Computed properties of Sc3Zr3MnBi2 (P-62m)

This crystal was built from Sc3Zr3MnSb2 (P-62m) by replacing Sb by Bi.

r2SCAN: meta-GGA DFT (VASP), gave the structure
PBEsol: plane-wave DFT (VASP), relaxed for itself
MACE-MPA-0: machine-learned potential, relaxed for itself

Computing times, on virtual CPUs of a shared Intel Xeon server
Method | k-points | One run
r2SCAN (VASP) | 5×5×8 | not given
r2SCAN (GPAW) | 5×5×8 | 17 min on 8 CPUs
PBEsol (VASP) | 5×5×8 | not given
MACE-MPA-0 | n/a | under 1 s on 1 CPU
PBEsol+DMFT (w2dynamics) | 8×6×6 | not given
One run is the wall time to compute the 9-atom cell from scratch, at fixed geometry with those k-points, plus any analysis of its bands, orbitals and charges, which differs between methods. DMFT's k-points and times are for primitive cells, which can have fewer atoms, and one run covers its bands and all the iterations of its loop.

r2SCAN tends to overstate a metal's moments. The formation energy's elemental references include antiferromagnetic fcc Mn. The density of states is a broadened average over interpolated bands, and can be 20% or more from the value at the Fermi level itself. The spins were started parallel, and another order may lie lower.

The crystal is hexagonal (P-62m). Its primitive cell in POSCAR format:
Sc3Zr3MnBi2
1.0
7.7847 0 0
-3.8924 6.7418 0
0 0 4.0333
Sc Mn Zr Bi
3 1 3 2
Direct
0.3917 0 0
0.6083 0.6083 0
0 0.3917 0
0 0 0
0.7713 0 0.5
0.2287 0.2287 0.5
0 0.7713 0.5
0.3333 0.6667 0.5
0.6667 0.3333 0.5

Property | r2SCAN | PBEsol | MACE-MPA-0
Formation energy (eV/atom) | −0.425 | −0.399 | −0.407
Spin moment per atom (μB) | 0.22 | 0.13 | n/a
Volume per atom (Å³) | 23.52 | 21.99 | 23.09
Bulk modulus (GPa) | n/a | n/a | 63
Density of states within 0.4 eV of E_F (states/eV per atom) | 0.80 | 1.10 | n/a

It has no band gap in r2SCAN, and the states at the Fermi level are mainly Sc d and Zr d. Dynamical mean-field theory (PBEsol+DMFT in w2dynamics; U = 6 eV and J = 0.76 eV on Mn d) describes the paramagnet at 600 K. Such results depend on U and J. The paramagnet is a metal whose quasiparticles are damped, so its mass enhancement is rough. It has a mass enhancement of 1.3 and unscreened d moments of up to 1.2 μB.

At 0 K, MACE-MPA-0 finds no imaginary vibration in a supercell of 18 atoms.